Relaxed structures: Ni2Au3CuSn6

In Ni2Au3CuSn6, one Au atom in 9 (next to 2 Ni and 6 Sn) was replaced by Li, Zn or Ag. All runs used one cell of 36 atoms, in which the atoms and the lattice relaxed.

Ni2Au3CuSn6 (P-31m), relaxed in BEEF-vdW (VASP):
{"group": "P-31m", "cell": {"a": 7.344, "c": 5.465}, "sites": [["Au", "1b", 0, 0, 0.5], ["Au", "2d", "1/3", "2/3", 0.5], ["Cu", "1a", 0, 0, 0], ["Ni", "2c", "1/3", "2/3", 0], ["Sn", "6k", 0, 0.3398, 0.7874]]}

Ni2Au3CuSn6 (P-31m), relaxed in HSE06 (our DFT code):
{"group": "P-31m", "cell": {"a": 7.17, "c": 5.35}, "sites": [["Au", "1b", 0, 0, 0.5], ["Au", "2d", "1/3", "2/3", 0.5], ["Cu", "1a", 0, 0, 0], ["Ni", "2c", "1/3", "2/3", 0], ["Sn", "6k", 0, 0.3405, 0.7844]]}

Li substituting for Au (next to 2 Ni and 6 Sn) in Ni2Au3CuSn6 (P-31m), 1 in 9, relaxed in r2SCAN (our DFT code):
{"group": "R32", "cell": {"a": 12.429, "c": 15.993}, "sites": [["Au", "6c", 0, 0, 0.3336], ["Au", "9d", 0, 0.3282, 0], ["Au", "9d", 0, 0.6707, 0], ["Cu", "9e", 0, 0.6681, 0.5], ["Li", "3a", 0, 0, 0], ["Ni", "3b", 0, 0, 0.5], ["Ni", "6c", 0, 0, 0.1648], ["Ni", "9e", 0, 0.3316, 0.5], ["Sn", "18f", 0.1072, 0.2209, 0.2398], ["Sn", "18f", 0.1072, 0.22, 0.9012], ["Sn", "18f", 0.1074, 0.2203, 0.5717]]}

Li substituting for Au (next to 2 Ni and 6 Sn) in Ni2Au3CuSn6 (P-31m), 1 in 9, relaxed in PBEsol (our DFT code):
{"group": "R32", "cell": {"a": 12.37, "c": 15.874}, "sites": [["Au", "6c", 0, 0, 0.3337], ["Au", "9d", 0, 0.3284, 0], ["Au", "9d", 0, 0.6708, 0], ["Cu", "9e", 0, 0.6676, 0.5], ["Li", "3a", 0, 0, 0], ["Ni", "3b", 0, 0, 0.5], ["Ni", "6c", 0, 0, 0.1652], ["Ni", "9e", 0, 0.332, 0.5], ["Sn", "18f", 0.1068, 0.219, 0.9023], ["Sn", "18f", 0.1075, 0.2211, 0.2404], ["Sn", "18f", 0.1077, 0.2206, 0.5722]]}

Li substituting for Au (next to 2 Ni and 6 Sn) in Ni2Au3CuSn6 (P-31m), 1 in 9, relaxed in BEEF-vdW (VASP):
{"group": "R32", "cell": {"a": 12.694, "c": 16.382}, "sites": [["Au", "6c", 0, 0, 0.1667], ["Au", "9e", 0, 0.3306, 0.5], ["Au", "9e", 0, 0.6695, 0.5], ["Cu", "9d", 0, 0.6664, 0], ["Li", "3b", 0, 0, 0.5], ["Ni", "3a", 0, 0, 0], ["Ni", "6c", 0, 0, 0.336], ["Ni", "9d", 0, 0.3328, 0], ["Sn", "18f", 0.106, 0.2191, 0.4024], ["Sn", "18f", 0.1068, 0.2203, 0.7387], ["Sn", "18f", 0.107, 0.2201, 0.0708]]}

Li substituting for Au (next to 2 Ni and 6 Sn) in Ni2Au3CuSn6 (P-31m), 1 in 9, relaxed in HSE06 (our DFT code):
{"group": "R32", "cell": {"a": 12.396, "c": 16.045}, "sites": [["Au", "6c", 0, 0, 0.1666], ["Au", "9e", 0, 0.3279, 0.5], ["Au", "9e", 0, 0.6708, 0.5], ["Cu", "9d", 0, 0.6687, 0], ["Li", "3b", 0, 0, 0.5], ["Ni", "3a", 0, 0, 0], ["Ni", "6c", 0, 0, 0.3357], ["Ni", "9d", 0, 0.3314, 0], ["Sn", "18f", 0.1061, 0.2203, 0.7403], ["Sn", "18f", 0.1062, 0.2195, 0.0723], ["Sn", "18f", 0.1065, 0.2199, 0.4017]]}

Zn substituting for Au (next to 2 Ni and 6 Sn) in Ni2Au3CuSn6 (P-31m), 1 in 9, relaxed in r2SCAN (our DFT code):
{"group": "R32", "cell": {"a": 12.487, "c": 15.849}, "sites": [["Au", "6c", 0, 0, 0.1691], ["Au", "9e", 0, 0.3343, 0.5], ["Au", "9e", 0, 0.6667, 0.5], ["Cu", "9d", 0, 0.6677, 0], ["Ni", "3a", 0, 0, 0], ["Ni", "6c", 0, 0, 0.3422], ["Ni", "9d", 0, 0.3321, 0], ["Sn", "18f", 0.1067, 0.219, 0.0719], ["Sn", "18f", 0.107, 0.2193, 0.7366], ["Sn", "18f", 0.1086, 0.2233, 0.4049], ["Zn", "3b", 0, 0, 0.5]]}

Zn substituting for Au (next to 2 Ni and 6 Sn) in Ni2Au3CuSn6 (P-31m), 1 in 9, relaxed in PBEsol (our DFT code):
{"group": "R32", "cell": {"a": 12.425, "c": 15.749}, "sites": [["Au", "6c", 0, 0, 0.1689], ["Au", "9e", 0, 0.3344, 0.5], ["Au", "9e", 0, 0.6665, 0.5], ["Cu", "9d", 0, 0.6677, 0], ["Ni", "3a", 0, 0, 0], ["Ni", "6c", 0, 0, 0.3418], ["Ni", "9d", 0, 0.3321, 0], ["Sn", "18f", 0.1069, 0.2191, 0.0726], ["Sn", "18f", 0.1072, 0.2193, 0.7371], ["Sn", "18f", 0.1086, 0.2231, 0.4058], ["Zn", "3b", 0, 0, 0.5]]}

Zn substituting for Au (next to 2 Ni and 6 Sn) in Ni2Au3CuSn6 (P-31m), 1 in 9, relaxed in BEEF-vdW (VASP):
{"group": "R32", "cell": {"a": 12.747, "c": 16.278}, "sites": [["Au", "6c", 0, 0, 0.1693], ["Au", "9e", 0, 0.3361, 0.5], ["Au", "9e", 0, 0.6655, 0.5], ["Cu", "9d", 0, 0.6674, 0], ["Ni", "3a", 0, 0, 0], ["Ni", "6c", 0, 0, 0.3429], ["Ni", "9d", 0, 0.3321, 0], ["Sn", "18f", 0.1061, 0.2185, 0.0715], ["Sn", "18f", 0.1063, 0.2185, 0.7353], ["Sn", "18f", 0.1081, 0.2238, 0.4053], ["Zn", "3b", 0, 0, 0.5]]}

Zn substituting for Au (next to 2 Ni and 6 Sn) in Ni2Au3CuSn6 (P-31m), 1 in 9, relaxed in HSE06 (our DFT code):
{"group": "R32", "cell": {"a": 12.454, "c": 15.923}, "sites": [["Au", "6c", 0, 0, 0.3308], ["Au", "9d", 0, 0.3336, 0], ["Au", "9d", 0, 0.6671, 0], ["Cu", "9e", 0, 0.6688, 0.5], ["Ni", "3b", 0, 0, 0.5], ["Ni", "6c", 0, 0, 0.158], ["Ni", "9e", 0, 0.3313, 0.5], ["Sn", "18f", 0.1055, 0.2181, 0.5728], ["Sn", "18f", 0.1059, 0.2189, 0.2373], ["Sn", "18f", 0.1082, 0.2239, 0.9047], ["Zn", "3a", 0, 0, 0]]}

Ag substituting for Au (next to 2 Ni and 6 Sn) in Ni2Au3CuSn6 (P-31m), 1 in 9, relaxed in r2SCAN (our DFT code):
{"group": "R32", "cell": {"a": 12.454, "c": 15.994}, "sites": [["Ag", "3a", 0, 0, 0], ["Au", "6c", 0, 0, 0.3338], ["Au", "9d", 0, 0.3309, 0], ["Au", "9d", 0, 0.6686, 0], ["Cu", "9e", 0, 0.6677, 0.5], ["Ni", "3b", 0, 0, 0.5], ["Ni", "6c", 0, 0, 0.1671], ["Ni", "9e", 0, 0.3322, 0.5], ["Sn", "18f", 0.1074, 0.2207, 0.239], ["Sn", "18f", 0.1075, 0.2205, 0.5715], ["Sn", "18f", 0.1077, 0.2208, 0.9024]]}

Ag substituting for Au (next to 2 Ni and 6 Sn) in Ni2Au3CuSn6 (P-31m), 1 in 9, relaxed in PBEsol (our DFT code):
{"group": "R32", "cell": {"a": 12.394, "c": 15.883}, "sites": [["Ag", "3a", 0, 0, 0], ["Au", "6c", 0, 0, 0.3338], ["Au", "9d", 0, 0.3312, 0], ["Au", "9d", 0, 0.6684, 0], ["Cu", "9e", 0, 0.6673, 0.5], ["Ni", "3b", 0, 0, 0.5], ["Ni", "6c", 0, 0, 0.1671], ["Ni", "9e", 0, 0.3325, 0.5], ["Sn", "18f", 0.1075, 0.2203, 0.9036], ["Sn", "18f", 0.1076, 0.2208, 0.2396], ["Sn", "18f", 0.1076, 0.2206, 0.5721]]}

Ag substituting for Au (next to 2 Ni and 6 Sn) in Ni2Au3CuSn6 (P-31m), 1 in 9, relaxed in BEEF-vdW (VASP):
{"group": "R32", "cell": {"a": 12.715, "c": 16.417}, "sites": [["Ag", "3b", 0, 0, 0.5], ["Au", "6c", 0, 0, 0.1662], ["Au", "9e", 0, 0.3315, 0.5], ["Au", "9e", 0, 0.6683, 0.5], ["Cu", "9d", 0, 0.6671, 0], ["Ni", "3a", 0, 0, 0], ["Ni", "6c", 0, 0, 0.333], ["Ni", "9d", 0, 0.3325, 0], ["Sn", "18f", 0.1069, 0.2204, 0.4023], ["Sn", "18f", 0.1069, 0.2205, 0.7384], ["Sn", "18f", 0.1069, 0.2202, 0.0709]]}

Ag substituting for Au (next to 2 Ni and 6 Sn) in Ni2Au3CuSn6 (P-31m), 1 in 9, relaxed in HSE06 (our DFT code):
{"group": "R32", "cell": {"a": 12.417, "c": 16.07}, "sites": [["Ag", "3b", 0, 0, 0.5], ["Au", "6c", 0, 0, 0.1662], ["Au", "9e", 0, 0.3302, 0.5], ["Au", "9e", 0, 0.669, 0.5], ["Cu", "9d", 0, 0.6683, 0], ["Ni", "3a", 0, 0, 0], ["Ni", "6c", 0, 0, 0.333], ["Ni", "9d", 0, 0.3319, 0], ["Sn", "18f", 0.1063, 0.2203, 0.7398], ["Sn", "18f", 0.1063, 0.2198, 0.0721], ["Sn", "18f", 0.1069, 0.2207, 0.4024]]}
